Relaxed structures: TaRhCoZn

In TaRhCoZn, every Rh atom was replaced by Ir or Pt. Each began in the structure of TaRhCoZn, and the atoms and the lattice relaxed within its symmetry.

TaRhCoZn (F-43m), spin-polarized, relaxed in r2SCAN (GPAW):
{"group": "F-43m", "cell": {"a": 6.069}, "sites": [["Co", "4d", 0.25, 0.25, 0.75], ["Rh", "4c", 0.25, 0.25, 0.25], ["Ta", "4a", 0, 0, 0], ["Zn", "4b", 0, 0, 0.5]]}

TaRhCoZn (F-43m), spin-polarized, relaxed in rMS-RPBEl (VASP):
{"group": "F-43m", "cell": {"a": 6.054}, "sites": [["Co", "4d", 0.25, 0.25, 0.75], ["Rh", "4c", 0.25, 0.25, 0.25], ["Ta", "4a", 0, 0, 0], ["Zn", "4b", 0, 0, 0.5]]}

TaIrCoZn (F-43m), spin-polarized, relaxed in rMS-RPBEl (VASP):
{"group": "F-43m", "cell": {"a": 6.08}, "sites": [["Co", "4c", 0.25, 0.25, 0.25], ["Ir", "4d", 0.25, 0.25, 0.75], ["Ta", "4a", 0, 0, 0], ["Zn", "4b", 0, 0, 0.5]]}

TaPtCoZn (F-43m), spin-polarized, not the ground state, relaxed in r2SCAN (GPAW):
{"group": "F-43m", "cell": {"a": 6.153}, "sites": [["Co", "4c", 0.25, 0.25, 0.25], ["Pt", "4d", 0.25, 0.25, 0.75], ["Ta", "4a", 0, 0, 0], ["Zn", "4b", 0, 0, 0.5]]}

TaPtCoZn (F-43m), spin-polarized, not the ground state, relaxed in rMS-RPBEl (VASP):
{"group": "F-43m", "cell": {"a": 6.136}, "sites": [["Co", "4c", 0.25, 0.25, 0.25], ["Pt", "4d", 0.25, 0.25, 0.75], ["Ta", "4a", 0, 0, 0], ["Zn", "4b", 0, 0, 0.5]]}
